Relaxed structures: Ti2SnSe6

Hydrostatic pressure was applied to Ti2SnSe6. The atoms and the lattice relaxed at each pressure.

Ti2SnSe6 (P-31m), at 0.5 GPa, relaxed in r2SCAN+D3(BJ) (VASP):
{"group": "P-31m", "cell": {"a": 6.343, "c": 5.972}, "sites": [["Se", "6k", 0, 0.3492, 0.2556], ["Sn", "1a", 0, 0, 0], ["Ti", "2c", "1/3", "2/3", 0]]}

Ti2SnSe6 (P-31m), at 0.5 GPa, relaxed in rev-vdW-DF2 (VASP):
{"group": "P-31m", "cell": {"a": 6.36, "c": 5.883}, "sites": [["Se", "6k", 0, 0.3555, 0.2637], ["Sn", "1a", 0, 0, 0], ["Ti", "2c", "1/3", "2/3", 0]]}

Ti2SnSe6 (P-31m), at 1 GPa, relaxed in r2SCAN+D3(BJ) (VASP):
{"group": "P-31m", "cell": {"a": 6.329, "c": 5.92}, "sites": [["Se", "6k", 0, 0.3493, 0.2579], ["Sn", "1a", 0, 0, 0], ["Ti", "2c", "1/3", "2/3", 0]]}

Ti2SnSe6 (P-31m), at 1 GPa, relaxed in rev-vdW-DF2 (VASP):
{"group": "P-31m", "cell": {"a": 6.346, "c": 5.837}, "sites": [["Se", "6k", 0, 0.3557, 0.2659], ["Sn", "1a", 0, 0, 0], ["Ti", "2c", "1/3", "2/3", 0]]}

Ti2SnSe6 (P-31m), at 2 GPa, relaxed in r2SCAN+D3(BJ) (VASP):
{"group": "P-31m", "cell": {"a": 6.301, "c": 5.838}, "sites": [["Se", "6k", 0, 0.3495, 0.2617], ["Sn", "1a", 0, 0, 0], ["Ti", "2c", "1/3", "2/3", 0]]}

Ti2SnSe6 (P-31m), at 2 GPa, relaxed in rev-vdW-DF2 (VASP):
{"group": "P-31m", "cell": {"a": 6.317, "c": 5.765}, "sites": [["Se", "6k", 0, 0.3558, 0.2695], ["Sn", "1a", 0, 0, 0], ["Ti", "2c", "1/3", "2/3", 0]]}
